Relaxed structures: NaLiC2

Biaxial strain was applied to NaLiC2 in the (001) plane. Positive strain is tensile. Indices refer to the conventional cell of the ordered crystal (C2/c). The atoms and the rest of the lattice relaxed, so that the only stress is the imposed one.

NaLiC2 (C2/c), unstable to distortion according to a learned potential, relaxed in PBE (Quantum ESPRESSO):
{"group": "C2/c", "cell": {"a": 6.44, "b": 6.197, "c": 6.121, "beta": 99.34}, "sites": [["C", "8f", 0.1874, 0.2995, 0.5518], ["Li", "4e", 0, 0.4948, 0.75], ["Na", "4e", 0, 0.0154, 0.75]]}

NaLiC2 (C2/c), -1.5% biaxial strain in the (001) plane, relaxed in PBE (Quantum ESPRESSO):
{"group": "C2/c", "cell": {"a": 6.344, "b": 6.103, "c": 6.213, "beta": 99.54}, "sites": [["C", "8f", 0.1881, 0.2985, 0.554], ["Li", "4e", 0, 0.4965, 0.75], ["Na", "4e", 0, 0.0161, 0.75]]}

NaLiC2 (C2/c), -0.75% biaxial strain in the (001) plane, relaxed in PBE (Quantum ESPRESSO):
{"group": "C2/c", "cell": {"a": 6.392, "b": 6.149, "c": 6.167, "beta": 99.45}, "sites": [["C", "8f", 0.1878, 0.2989, 0.553], ["Li", "4e", 0, 0.4956, 0.75], ["Na", "4e", 0, 0.0157, 0.75]]}

NaLiC2 (C2/c), +0.75% biaxial strain in the (001) plane, relaxed in PBE (Quantum ESPRESSO):
{"group": "C2/c", "cell": {"a": 6.489, "b": 6.242, "c": 6.077, "beta": 99.23}, "sites": [["C", "8f", 0.187, 0.2998, 0.5506], ["Li", "4e", 0, 0.494, 0.75], ["Na", "4e", 0, 0.0149, 0.75]]}

NaLiC2 (C2/c), +1.5% biaxial strain in the (001) plane, relaxed in PBE (Quantum ESPRESSO):
{"group": "C2/c", "cell": {"a": 6.538, "b": 6.289, "c": 6.033, "beta": 99.07}, "sites": [["C", "8f", 0.1866, 0.3003, 0.5491], ["Li", "4e", 0, 0.4933, 0.75], ["Na", "4e", 0, 0.0146, 0.75]]}

NaLiC2 (C2/c), +1.5% biaxial strain in the (001) plane, other dimensions held, relaxed in PBE (Quantum ESPRESSO):
{"group": "C2/c", "cell": {"a": 6.537, "b": 6.289, "c": 6.124, "beta": 99.51}, "sites": [["C", "8f", 0.1869, 0.2982, 0.5503], ["Li", "4e", 0, 0.4915, 0.75], ["Na", "4e", 0, 0.0137, 0.75]]}
